Relaxed structures: Mg2HfZrRh4

In Mg2HfZrRh4, every Rh atom was replaced by Cu, Pt or Au. Each began in the structure of Mg2HfZrRh4, and the atoms and the lattice relaxed within its symmetry.

Mg2HfZrRh4 (P4/mmm), relaxed in LDA (VASP):
{"group": "P4/mmm", "cell": {"a": 4.427, "c": 6.263}, "sites": [["Hf", "1b", 0, 0, 0.5], ["Mg", "1a", 0, 0, 0], ["Mg", "1d", 0.5, 0.5, 0.5], ["Rh", "4i", 0, 0.5, 0.2524], ["Zr", "1c", 0.5, 0.5, 0]]}

Mg2HfZrCu4 (P4/mmm), relaxed in PBEsol (our DFT code):
{"group": "P4/mmm", "cell": {"a": 4.448, "c": 6.287}, "sites": [["Cu", "4i", 0, 0.5, 0.2538], ["Hf", "1b", 0, 0, 0.5], ["Mg", "1a", 0, 0, 0], ["Mg", "1d", 0.5, 0.5, 0.5], ["Zr", "1c", 0.5, 0.5, 0]]}

Mg2HfZrCu4 (P4/mmm), relaxed in LDA (VASP):
{"group": "P4/mmm", "cell": {"a": 4.402, "c": 6.214}, "sites": [["Cu", "4i", 0, 0.5, 0.2548], ["Hf", "1b", 0, 0, 0.5], ["Mg", "1a", 0, 0, 0], ["Mg", "1d", 0.5, 0.5, 0.5], ["Zr", "1c", 0.5, 0.5, 0]]}

Mg2HfZrPt4 (P4/mmm), relaxed in PBEsol (our DFT code):
{"group": "P4/mmm", "cell": {"a": 4.544, "c": 6.54}, "sites": [["Hf", "1b", 0, 0, 0.5], ["Mg", "1a", 0, 0, 0], ["Mg", "1d", 0.5, 0.5, 0.5], ["Pt", "4i", 0, 0.5, 0.2526], ["Zr", "1c", 0.5, 0.5, 0]]}

Mg2HfZrPt4 (P4/mmm), relaxed in LDA (VASP):
{"group": "P4/mmm", "cell": {"a": 4.512, "c": 6.493}, "sites": [["Hf", "1b", 0, 0, 0.5], ["Mg", "1a", 0, 0, 0], ["Mg", "1d", 0.5, 0.5, 0.5], ["Pt", "4i", 0, 0.5, 0.2535], ["Zr", "1c", 0.5, 0.5, 0]]}

Mg2HfZrAu4 (P4/mmm), relaxed in PBEsol (our DFT code):
{"group": "P4/mmm", "cell": {"a": 4.687, "c": 6.637}, "sites": [["Au", "4i", 0, 0.5, 0.2539], ["Hf", "1b", 0, 0, 0.5], ["Mg", "1a", 0, 0, 0], ["Mg", "1d", 0.5, 0.5, 0.5], ["Zr", "1c", 0.5, 0.5, 0]]}

Mg2HfZrAu4 (P4/mmm), relaxed in LDA (VASP):
{"group": "P4/mmm", "cell": {"a": 4.645, "c": 6.585}, "sites": [["Au", "4i", 0, 0.5, 0.2549], ["Hf", "1b", 0, 0, 0.5], ["Mg", "1a", 0, 0, 0], ["Mg", "1d", 0.5, 0.5, 0.5], ["Zr", "1c", 0.5, 0.5, 0]]}

Mg2HfZrAu4 (P4/mmm), held on the lattice of Mg2HfZrRh4, relaxed in r2SCAN (our DFT code):
{"group": "P4/mmm", "cell": {"a": 4.49, "c": 6.343}, "sites": [["Au", "4i", 0, 0.5, 0.2531], ["Hf", "1b", 0, 0, 0.5], ["Mg", "1a", 0, 0, 0], ["Mg", "1d", 0.5, 0.5, 0.5], ["Zr", "1c", 0.5, 0.5, 0]]}

Mg2HfZrAu4 (P4/mmm), held on the lattice of Mg2HfZrRh4, relaxed in PBEsol (our DFT code):
{"group": "P4/mmm", "cell": {"a": 4.466, "c": 6.31}, "sites": [["Au", "4i", 0, 0.5, 0.2526], ["Hf", "1b", 0, 0, 0.5], ["Mg", "1a", 0, 0, 0], ["Mg", "1d", 0.5, 0.5, 0.5], ["Zr", "1c", 0.5, 0.5, 0]]}

Mg2HfZrAu4 (P4/mmm), held on the lattice of Mg2HfZrRh4, relaxed in LDA (VASP):
{"group": "P4/mmm", "cell": {"a": 4.428, "c": 6.262}, "sites": [["Au", "4i", 0, 0.5, 0.2534], ["Hf", "1b", 0, 0, 0.5], ["Mg", "1a", 0, 0, 0], ["Mg", "1d", 0.5, 0.5, 0.5], ["Zr", "1c", 0.5, 0.5, 0]]}
